Crystal record: La4Ni3Sb8 (P-4m2)

The starting structure is a calculated one from the Alexandria database (agm005707824).

Method
The geometry is from r2SCAN (our DFT code, 500 eV cutoff) under symmetry constraints. Values from PBEsol (our DFT code), the machine-learned potential PET-OMat-S and the hybrid HSE06 (our DFT code) follow a separate relaxation.

Computing times, on virtual CPUs of a shared AMD EPYC server
Method | k-points | One run
r2SCAN (our DFT code) | 7×7×2 | 80 s on 2 CPUs
r2SCAN (VASP) | 7×7×2 | not given
PBEsol (our DFT code) | 7×7×2 | 1.9 min on 1 CPU
r2SCAN (our DFT code, second run) | 7×7×2 | 2.1 min on 4 CPUs
HSE06 (our DFT code) | 7×7×2 | 72 s on 12 CPUs
PET-OMat-S | n/a | under 1 s on 1 CPU
PBEsol+DMFT (w2dynamics) | 8×8×2 | not given
One run is the wall time to compute the 15-atom cell from scratch, at fixed geometry with those k-points, plus any analysis of its bands, orbitals and charges, which differs between methods. DMFT's k-points and times are for primitive cells, which can have fewer atoms, and one run covers its bands and all the iterations of its loop.

The properties listed below are for a state with no moment on Ni. HSE06 tends to make a metal's bands too wide and its moments too large, so a GGA is often nearer to measurement. The density of states is a broadened average over interpolated bands, and can be 20% or more from the value at the Fermi level itself.

Structure
data_La4Ni3Sb8
_symmetry_space_group_name_H-M 'P-4m2'
_symmetry_Int_Tables_number 115
_cell_length_a 4.42
_cell_length_b 4.42
_cell_length_c 20.039
_cell_angle_alpha 90
_cell_angle_beta 90
_cell_angle_gamma 90
loop_
_atom_site_label
_atom_site_fract_x
_atom_site_fract_y
_atom_site_fract_z
Ni1 0 0 0
Ni2 0.5 0.5 0
Ni3 0.5 0.5 0.5
Sb1 0 0 0.2517
Sb2 0.5 0.5 0.2519
Sb3 0.5 0 0.442
Sb4 0 0.5 0.062
La1 0.5 0 0.1229
La2 0 0.5 0.3823

Properties
Property | r2SCAN | PBEsol | PET-OMat-S | HSE06
Formation energy (eV/atom) | −0.891 | −0.816 | −0.788 | −0.929
Density of states within 0.4 eV of E_F (states/eV per atom) | 0.53 | 0.59 | n/a | 0.40

Stability
At 0 K, PBEsol finds it unstable, with imaginary vibration at the zone centre (down to 44i cm⁻¹).